Relaxed structures: CoPt6In

In CoPt6In, one Co atom in 4 was replaced by Ni or Pd. All runs used one cell of 32 atoms, in which the atoms and the lattice relaxed.

Ni substituting for Co in CoPt6In (Pmmm), 1 in 4, spin-polarized, relaxed in PBEsol:
{"group": "Cmmm", "cell": {"a": 7.826, "b": 15.692, "c": 7.822}, "sites": [["Co", "2b", 0, 0.5, 0], ["Co", "2c", 0, 0.5, 0.5], ["Co", "2d", 0, 0, 0.5], ["In", "4i", 0, 0.2502, 0], ["In", "4j", 0, 0.2495, 0.5], ["Ni", "2a", 0, 0, 0], ["Pt", "8m", 0.25, 0.25, 0.2499], ["Pt", "8n", 0, 0.1185, 0.2503], ["Pt", "8n", 0, 0.3814, 0.2501], ["Pt", "8o", 0.2496, 0.5, 0.2503], ["Pt", "8p", 0.2499, 0.3815, 0], ["Pt", "8q", 0.2498, 0.3816, 0.5]]}

Ni substituting for Co in CoPt6In (Pmmm), 1 in 4, spin-polarized, relaxed in r2SCAN (doubtful):
{"group": "Cmmm", "cell": {"a": 7.878, "b": 15.814, "c": 7.871}, "sites": [["Co", "2b", 0, 0.5, 0], ["Co", "2c", 0, 0.5, 0.5], ["Co", "2d", 0, 0, 0.5], ["In", "4i", 0, 0.2505, 0], ["In", "4j", 0, 0.2491, 0.5], ["Ni", "2a", 0, 0, 0], ["Pt", "8m", 0.25, 0.25, 0.2496], ["Pt", "8n", 0, 0.1182, 0.249], ["Pt", "8n", 0, 0.3805, 0.2498], ["Pt", "8o", 0.2486, 0.5, 0.2514], ["Pt", "8p", 0.2491, 0.1183, 0], ["Pt", "8q", 0.2499, 0.1195, 0.5]]}

Pd substituting for Co in CoPt6In (Pmmm), 1 in 4, spin-polarized, relaxed in PBEsol:
{"group": "Cmmm", "cell": {"a": 7.851, "b": 15.708, "c": 7.848}, "sites": [["Co", "2b", 0, 0.5, 0], ["Co", "2c", 0, 0.5, 0.5], ["Co", "2d", 0, 0, 0.5], ["In", "4i", 0, 0.2486, 0], ["In", "4j", 0, 0.2499, 0.5], ["Pd", "2a", 0, 0, 0], ["Pt", "8m", 0.25, 0.25, 0.2508], ["Pt", "8n", 0, 0.1203, 0.2544], ["Pt", "8n", 0, 0.3812, 0.2509], ["Pt", "8o", 0.2478, 0.5, 0.2516], ["Pt", "8p", 0.2454, 0.3795, 0], ["Pt", "8q", 0.2487, 0.3816, 0.5]]}

Pd substituting for Co in CoPt6In (Pmmm), 1 in 4, spin-polarized, relaxed in r2SCAN:
{"group": "Cmmm", "cell": {"a": 7.907, "b": 15.808, "c": 7.901}, "sites": [["Co", "2b", 0, 0.5, 0], ["Co", "2c", 0, 0.5, 0.5], ["Co", "2d", 0, 0, 0.5], ["In", "4i", 0, 0.2494, 0], ["In", "4j", 0, 0.2491, 0.5], ["Pd", "2a", 0, 0, 0], ["Pt", "8m", 0.25, 0.25, 0.2505], ["Pt", "8n", 0, 0.1204, 0.2533], ["Pt", "8n", 0, 0.3803, 0.2511], ["Pt", "8o", 0.2474, 0.5, 0.252], ["Pt", "8p", 0.2464, 0.3794, 0], ["Pt", "8q", 0.2485, 0.3806, 0.5]]}
